Relaxed structures: ZnO2

In ZnO2, every Zn atom was replaced by Cd or Hg. Each began in the structure of ZnO2, and the atoms and the lattice relaxed within its symmetry.

ZnO2 (Pa-3), relaxed in r2SCAN50 (our DFT code):
{"group": "Pa-3", "cell": {"a": 4.813}, "sites": [["O", "8c", 0.0853, 0.5853, 0.9147], ["Zn", "4a", 0, 0, 0]]}

ZnO2 (Pa-3), relaxed in BLYP (SIESTA):
{"group": "Pa-3", "cell": {"a": 5.011}, "sites": [["O", "8c", 0.0885, 0.5885, 0.9115], ["Zn", "4a", 0, 0, 0]]}

CdO2 (Pa-3), relaxed in r2SCAN+D4 (our DFT code):
{"group": "Pa-3", "cell": {"a": 5.298}, "sites": [["Cd", "4a", 0, 0, 0], ["O", "8c", 0.0809, 0.5809, 0.9191]]}

CdO2 (Pa-3), relaxed in r2SCAN50 (our DFT code):
{"group": "Pa-3", "cell": {"a": 5.245}, "sites": [["Cd", "4a", 0, 0, 0], ["O", "8c", 0.0787, 0.5787, 0.9213]]}

HgO2 (Pa-3), relaxed in r2SCAN (our DFT code):
{"group": "Pa-3", "cell": {"a": 5.489}, "sites": [["Hg", "4a", 0, 0, 0], ["O", "8c", 0.0768, 0.5768, 0.9232]]}

HgO2 (Pa-3), relaxed in PBEsol (our DFT code):
{"group": "Pa-3", "cell": {"a": 5.488}, "sites": [["Hg", "4a", 0, 0, 0], ["O", "8c", 0.0759, 0.5759, 0.9241]]}

HgO2 (Pa-3), relaxed in r2SCAN+D4 (our DFT code):
{"group": "Pa-3", "cell": {"a": 5.471}, "sites": [["Hg", "4a", 0, 0, 0], ["O", "8c", 0.077, 0.577, 0.923]]}

HgO2 (Pa-3), relaxed in HSE06 (our DFT code):
{"group": "Pa-3", "cell": {"a": 5.471}, "sites": [["Hg", "4a", 0, 0, 0], ["O", "8c", 0.0762, 0.5762, 0.9238]]}

HgO2 (Pa-3), relaxed in BLYP (SIESTA):
{"group": "Pa-3", "cell": {"a": 5.675}, "sites": [["Hg", "4a", 0, 0, 0], ["O", "8c", 0.0771, 0.5771, 0.9229]]}

CdO2 (Pa-3), held on the lattice of ZnO2, relaxed in r2SCAN (our DFT code):
{"group": "Pa-3", "cell": {"a": 4.873}, "sites": [["Cd", "4a", 0, 0, 0], ["O", "8c", 0.0841, 0.5841, 0.9159]]}

CdO2 (Pa-3), held on the lattice of ZnO2, relaxed in PBEsol (our DFT code):
{"group": "Pa-3", "cell": {"a": 4.869}, "sites": [["Cd", "4a", 0, 0, 0], ["O", "8c", 0.0841, 0.5841, 0.9159]]}

CdO2 (Pa-3), held on the lattice of ZnO2, relaxed in r2SCAN+D4 (our DFT code):
{"group": "Pa-3", "cell": {"a": 4.859}, "sites": [["Cd", "4a", 0, 0, 0], ["O", "8c", 0.0842, 0.5842, 0.9158]]}

CdO2 (Pa-3), held on the lattice of ZnO2, relaxed in HSE06 (our DFT code):
{"group": "Pa-3", "cell": {"a": 4.885}, "sites": [["Cd", "4a", 0, 0, 0], ["O", "8c", 0.0828, 0.5828, 0.9172]]}
